Relaxed structures: Sn2GeSi5

A uniaxial stress strained Sn2GeSi5 along [100]. Positive strain is tensile. Indices refer to the conventional cell of the ordered crystal (Cm). The atoms and the rest of the lattice relaxed, so that the only stress is the imposed one.

Sn2GeSi5 (Cm), relaxed in PBEsol (GPAW):
{"group": "Cm", "cell": {"a": 15.032, "b": 4.042, "c": 6.969, "beta": 117.11}, "sites": [["Ge", "2a", 0.2919, 0, 0.6418], ["Si", "2a", 0.0242, 0.5, 0.1934], ["Si", "2a", 0.0294, 0, 0.6935], ["Si", "2a", 0.2089, 0, 0.8608], ["Si", "2a", 0.4739, 0.5, 0.3058], ["Si", "2a", 0.4744, 0, 0.8099], ["Sn", "2a", 0.2149, 0.5, 0.3966], ["Sn", "2a", 0.2822, 0.5, 0.0984]]}

Sn2GeSi5 (Cm), -2% uniaxial strain along [100], relaxed in PBEsol (GPAW):
{"group": "Cm", "cell": {"a": 14.731, "b": 4.056, "c": 6.969, "beta": 116.18}, "sites": [["Ge", "2a", 0.2921, 0, 0.6406], ["Si", "2a", 0.024, 0.5, 0.1928], ["Si", "2a", 0.0284, 0, 0.6917], ["Si", "2a", 0.2088, 0, 0.8619], ["Si", "2a", 0.474, 0.5, 0.3063], ["Si", "2a", 0.4754, 0, 0.8117], ["Sn", "2a", 0.2159, 0.5, 0.3997], ["Sn", "2a", 0.2813, 0.5, 0.0954]]}

Sn2GeSi5 (Cm), -1% uniaxial strain along [100], relaxed in PBEsol (GPAW):
{"group": "Cm", "cell": {"a": 14.882, "b": 4.051, "c": 6.965, "beta": 116.64}, "sites": [["Ge", "2a", 0.292, 0, 0.641], ["Si", "2a", 0.0241, 0.5, 0.1933], ["Si", "2a", 0.0289, 0, 0.6928], ["Si", "2a", 0.2088, 0, 0.8613], ["Si", "2a", 0.474, 0.5, 0.306], ["Si", "2a", 0.4749, 0, 0.8108], ["Sn", "2a", 0.2155, 0.5, 0.3981], ["Sn", "2a", 0.2818, 0.5, 0.0967]]}

Sn2GeSi5 (Cm), +1% uniaxial strain along [100], relaxed in PBEsol (GPAW):
{"group": "Cm", "cell": {"a": 15.129, "b": 4.035, "c": 6.974, "beta": 117.2}, "sites": [["Ge", "2a", 0.292, 0, 0.9412], ["Si", "2a", 0.0243, 0.5, 0.8552], ["Si", "2a", 0.0298, 0, 0.3657], ["Si", "2a", 0.209, 0, 0.5576], ["Si", "2a", 0.4738, 0.5, 0.6422], ["Si", "2a", 0.4741, 0, 0.1392], ["Sn", "2a", 0.2145, 0.5, 0.0336], ["Sn", "2a", 0.2826, 0.5, 0.4652]]}

Sn2GeSi5 (Cm), +2% uniaxial strain along [100], relaxed in PBEsol (GPAW):
{"group": "Cm", "cell": {"a": 15.116, "b": 4.03, "c": 6.978, "beta": 116.49}, "sites": [["Ge", "2a", 0.292, 0, 0.9405], ["Si", "2a", 0.0244, 0.5, 0.8551], ["Si", "2a", 0.0302, 0, 0.3657], ["Si", "2a", 0.209, 0, 0.5582], ["Si", "2a", 0.4737, 0.5, 0.6424], ["Si", "2a", 0.4738, 0, 0.1393], ["Sn", "2a", 0.2141, 0.5, 0.0342], ["Sn", "2a", 0.283, 0.5, 0.4645]]}

Sn2GeSi5 (Cm), +2% uniaxial strain along [100], other dimensions held, relaxed in PBEsol (GPAW):
{"group": "Cm", "cell": {"a": 15.242, "b": 4.042, "c": 6.998, "beta": 116.91}, "sites": [["Ge", "2a", 0.2918, 0, 0.9409], ["Si", "2a", 0.0246, 0.5, 0.8556], ["Si", "2a", 0.0303, 0, 0.3661], ["Si", "2a", 0.2091, 0, 0.5578], ["Si", "2a", 0.4736, 0.5, 0.6421], ["Si", "2a", 0.4737, 0, 0.1388], ["Sn", "2a", 0.2141, 0.5, 0.0337], ["Sn", "2a", 0.2829, 0.5, 0.465]]}
